Trigonal Hf2FePd9 from first principles

Hf2FePd9 was modelled from FePd3 (Pm-3m) by replacing 66.7% of the Fe by Hf in an ordered pattern.

r2SCAN: meta-GGA DFT, gave the structure
HSE06: hybrid DFT, relaxed for itself
PBEsol: plane-wave DFT, relaxed for itself

Computing times, on virtual CPUs of a shared AMD EPYC server
Method | k-points | One run
r2SCAN | 7×7×5 | 88 s on 2 CPUs
PBEsol | 7×7×5 | 79 s on 1 CPU
HSE06 | 7×7×5 | 63 s on 16 CPUs
HISS | 7×7×5 | 68 s on 16 CPUs
PBEsol+DMFT (w2dynamics) | 8×8×6 | not given
One run is the wall time to compute the 12-atom cell from scratch, at fixed geometry with those k-points, plus any analysis of its bands, orbitals and charges, which differs between methods. DMFT's k-points and times are for primitive cells, which can have fewer atoms, and one run covers its bands and all the iterations of its loop.

HSE06 tends to make a metal's bands too wide and its moments too large, so a GGA is often nearer to measurement. Bulk Hf2FePd9 was computed with parallel spins. At its relaxed geometry under PBEsol, the lower of two antiparallel starts ends about 55 meV per magnetic atom lower, so the moment, gap and stability given are not the ground state's.

The crystal is trigonal (P-3m1). Its primitive cell in extended XYZ format, in Å:
12
Lattice="3.9485 0 3.9485 0 3.9485 3.9485 -3.9402 -3.9402 3.9402" pbc="T T T"
Fe 0 0 0
Hf -0.015 -0.015 3.964
Hf 0.023 0.023 7.874
Pd 0 1.974 1.974
Pd 0.006 1.992 5.905
Pd 0.002 -1.984 5.933
Pd 1.974 0 1.974
Pd 1.992 0.006 5.905
Pd -1.984 0.002 5.933
Pd -1.984 -1.984 3.946
Pd 1.974 1.974 3.949
Pd 1.992 1.992 7.891

Property | Method and value
Formation energy (eV/atom) | r2SCAN gives −0.648, HSE06 gives −0.828, PBEsol gives −0.622
Spin moment per atom (μB) | r2SCAN gives 0.38, HSE06 gives 0.38, PBEsol gives 0.37
Volume per atom (Å³) | r2SCAN gives 15.36, HSE06 gives 15.40, PBEsol gives 15.04
Bulk modulus (GPa) | PBEsol gives 200

It has no band gap in r2SCAN, and the states at the Fermi level are mainly Fe d and Pd d. It has none in HSE06 or HISS either. Dynamical mean-field theory (PBEsol+DMFT in w2dynamics; U = 6.6 eV and J = 0.82 eV on Fe d) describes the paramagnet at 600 K. Such results depend on U and J. The paramagnet is a metal whose carriers scatter strongly off the large moments of Fe, so no mass enhancement is given. It has unscreened d moments of up to 3.0 μB.

At 0 K, r2SCAN finds no imaginary vibration at the zone centre. Its r2SCAN energy of mixing from FePd3 and HfPd3 in the Pm-3m structure is −12 meV/atom.